Computed properties of CoAg (P2/m)

CoAg was modelled from CoCu (P2/m; itself made from Cu by substitution) by replacing Cu by Ag.

The geometry is from PBEsol (VASP, 500 eV cutoff) under symmetry constraints. Values from the machine-learned potential MACE-MPA-0 follow a separate relaxation.

Computing times, on virtual CPUs of a shared server
Method | k-points | One run
PBEsol (VASP) | 9×16×5 | 2.8 min on 16 CPUs
MACE-MPA-0 | n/a | under 1 s on 1 CPU
One run is the wall time to compute the 8-atom cell from scratch, at fixed geometry with those k-points, plus any analysis of its bands, orbitals and charges, which differs between methods.

A machine-learned potential finds that this structure, once disturbed, distorts and gains at least 37 meV per atom. The density of states is a broadened average over interpolated bands, and can be 20% or more from the value at the Fermi level itself. The spins were started parallel, and another order may lie lower.

The crystal is monoclinic, P2/m (No. 10), with a = 4.717 Å, b = 2.659 Å, c = 8.882 Å, β = 101.0°. Its sites are Co 1b (0, 1/2, 0), 2n (0.217, 1/2, 0.736), 1c (0, 0, 1/2); Ag 2m (0.251, 0, 0.244), 1h (1/2, 1/2, 1/2), 1d (1/2, 0, 0).

Formation energy (eV/atom): PBEsol gives 0.437, MACE-MPA-0 gives 0.428
Spin moment per atom (μB): PBEsol gives 0.84
Volume per atom (Å³): PBEsol gives 13.67, MACE-MPA-0 gives 14.58
Bulk modulus (GPa): MACE-MPA-0 gives 128
Density of states at E_F (states/eV per atom): PBEsol gives 1.11

It has no band gap in PBEsol, and the states at the Fermi level are mainly Co d.

At 0 K, MACE-MPA-0 finds it unstable, with imaginary vibration at the zone centre (down to 60i cm⁻¹). In PBEsol it is unstable against its elements.